Relaxed structures: Pb2ZrTiO6

In Pb2ZrTiO6, every Pb atom was replaced by Sn or Ba. Each began in the structure of Pb2ZrTiO6, and the atoms and the lattice relaxed within its symmetry.

Sn2ZrTiO6 (Pmm2), held on the lattice of Pb2ZrTiO6, relaxed in PBEsol (VASP):
{"group": "Pmm2", "cell": {"a": 4.012, "b": 7.941, "c": 4.264}, "sites": [["O", "1a", 0, 0, 0.5287], ["O", "1b", 0, 0.5, 0.526], ["O", "1c", 0.5, 0, 0.9673], ["O", "1d", 0.5, 0.5, 0.0137], ["O", "2h", 0.5, 0.2615, 0.5285], ["Sn", "2g", 0, 0.2584, 0.8425], ["Ti", "1d", 0.5, 0.5, 0.4204], ["Zr", "1c", 0.5, 0, 0.4216]]}

Sn2ZrTiO6 (Pmm2), held on the lattice of Pb2ZrTiO6, relaxed in r2SCAN (VASP):
{"group": "Pmm2", "cell": {"a": 4.03, "b": 7.975, "c": 4.296}, "sites": [["O", "1a", 0, 0, 0.5287], ["O", "1b", 0, 0.5, 0.53], ["O", "1c", 0.5, 0, 0.9698], ["O", "1d", 0.5, 0.5, 0.0181], ["O", "2h", 0.5, 0.2616, 0.5307], ["Sn", "2g", 0, 0.2582, 0.8363], ["Ti", "1d", 0.5, 0.5, 0.4203], ["Zr", "1c", 0.5, 0, 0.4188]]}
